Relaxed structures: Ga3B2N5

Shear strain was applied to Ga3B2N5 between [001] and [110]. The strain is the decrease of the right angle between them, in hundredths of a radian. Indices refer to the conventional cell of the ordered crystal (I-4m2). Only the atoms relaxed in the strained cells.

Ga3B2N5 (I-4m2), relaxed in LAK (VASP):
{"group": "I-4m2", "cell": {"a": 2.917, "c": 21.704}, "sites": [["B", "4e", 0, 0, 0.0965], ["Ga", "2b", 0, 0, 0.5], ["Ga", "4e", 0, 0, 0.3069], ["N", "2d", 0, 0.5, 0.75], ["N", "4f", 0, 0.5, 0.1353], ["N", "4f", 0, 0.5, 0.5577]]}

Ga3B2N5 (I-4m2), +1.5% shear strain between [001] and [110], relaxed in r2SCAN (VASP):
{"group": "C2", "cell": {"a": 4.089, "b": 4.089, "c": 10.929, "beta": 99.92}, "sites": [["B", "4c", 0.0962, 0.4975, 0.193], ["Ga", "2a", 0, 0.0025, 0], ["Ga", "4c", 0.1923, 0.0024, 0.3862], ["N", "2b", 0, 0.7485, 0.5], ["N", "4c", 0.1154, 0.2498, 0.7295], ["N", "4c", 0.1922, 0.7498, 0.8844]]}

Ga3B2N5 (I-4m2), +1.5% shear strain between [001] and [110], relaxed in PBEsol (VASP):
{"group": "C2", "cell": {"a": 4.076, "b": 4.076, "c": 10.907, "beta": 99.91}, "sites": [["B", "4c", 0.0959, 0.4981, 0.1929], ["Ga", "2a", 0, 0.0025, 0], ["Ga", "4c", 0.1917, 0.0024, 0.386], ["N", "2b", 0, 0.748, 0.5], ["N", "4c", 0.1162, 0.2497, 0.73], ["N", "4c", 0.1919, 0.7496, 0.8841]]}

Ga3B2N5 (I-4m2), +1.5% shear strain between [001] and [110], relaxed in LAK (VASP):
{"group": "C2", "cell": {"a": 4.125, "b": 4.125, "c": 11.016, "beta": 99.93}, "sites": [["B", "4c", 0.0961, 0.497, 0.193], ["Ga", "2a", 0, 0.0023, 0], ["Ga", "4c", 0.192, 0.0022, 0.3861], ["N", "2b", 0, 0.7485, 0.5], ["N", "4c", 0.115, 0.2502, 0.7293], ["N", "4c", 0.1927, 0.7501, 0.8847]]}

Ga3B2N5 (I-4m2), +3% shear strain between [001] and [110], relaxed in r2SCAN (VASP):
{"group": "C2", "cell": {"a": 4.09, "b": 4.089, "c": 10.9, "beta": 99.09}, "sites": [["B", "4c", 0.0958, 0.495, 0.1931], ["Ga", "2a", 0, 0.0051, 0], ["Ga", "4c", 0.191, 0.0049, 0.3862], ["N", "2b", 0, 0.7467, 0.5], ["N", "4c", 0.1162, 0.2497, 0.7294], ["N", "4c", 0.1922, 0.7496, 0.8845]]}

Ga3B2N5 (I-4m2), +3% shear strain between [001] and [110], relaxed in PBEsol (VASP):
{"group": "C2", "cell": {"a": 4.077, "b": 4.076, "c": 10.878, "beta": 99.08}, "sites": [["B", "4c", 0.0954, 0.4962, 0.1929], ["Ga", "2a", 0, 0.005, 0], ["Ga", "4c", 0.1902, 0.0048, 0.3861], ["N", "2b", 0, 0.7459, 0.5], ["N", "4c", 0.1175, 0.2494, 0.73], ["N", "4c", 0.1917, 0.7492, 0.8841]]}

Ga3B2N5 (I-4m2), +3% shear strain between [001] and [110], relaxed in LAK (VASP):
{"group": "C2", "cell": {"a": 4.125, "b": 4.125, "c": 10.987, "beta": 99.1}, "sites": [["B", "4c", 0.0954, 0.4947, 0.1931], ["Ga", "2a", 0, 0.0042, 0], ["Ga", "4c", 0.19, 0.0041, 0.3863], ["N", "2b", 0, 0.746, 0.5], ["N", "4c", 0.1157, 0.2507, 0.7292], ["N", "4c", 0.1934, 0.7505, 0.8846]]}

Ga3B2N5 (I-4m2), +4.5% shear strain between [001] and [110], relaxed in r2SCAN (VASP):
{"group": "C2", "cell": {"a": 4.09, "b": 4.089, "c": 10.871, "beta": 98.25}, "sites": [["B", "4c", 0.0954, 0.4925, 0.1931], ["Ga", "2a", 0, 0.0076, 0], ["Ga", "4c", 0.19, 0.0073, 0.3863], ["N", "2b", 0, 0.745, 0.5], ["N", "4c", 0.1169, 0.2496, 0.7293], ["N", "4c", 0.1922, 0.7494, 0.8845]]}

Ga3B2N5 (I-4m2), +4.5% shear strain between [001] and [110], relaxed in PBEsol (VASP):
{"group": "C2", "cell": {"a": 4.077, "b": 4.076, "c": 10.849, "beta": 98.24}, "sites": [["B", "4c", 0.0949, 0.4943, 0.193], ["Ga", "2a", 0, 0.0075, 0], ["Ga", "4c", 0.1888, 0.0072, 0.3861], ["N", "2b", 0, 0.7438, 0.5], ["N", "4c", 0.1186, 0.249, 0.7299], ["N", "4c", 0.1916, 0.7488, 0.8842]]}

Ga3B2N5 (I-4m2), +4.5% shear strain between [001] and [110], relaxed in LAK (VASP):
{"group": "C2", "cell": {"a": 4.126, "b": 4.125, "c": 10.957, "beta": 98.26}, "sites": [["B", "4c", 0.0956, 0.4903, 0.1931], ["Ga", "2a", 0, 0.007, 0], ["Ga", "4c", 0.1911, 0.0077, 0.3864], ["N", "2b", 0, 0.7467, 0.5], ["N", "4c", 0.1152, 0.2503, 0.7291], ["N", "4c", 0.1932, 0.7498, 0.8847]]}
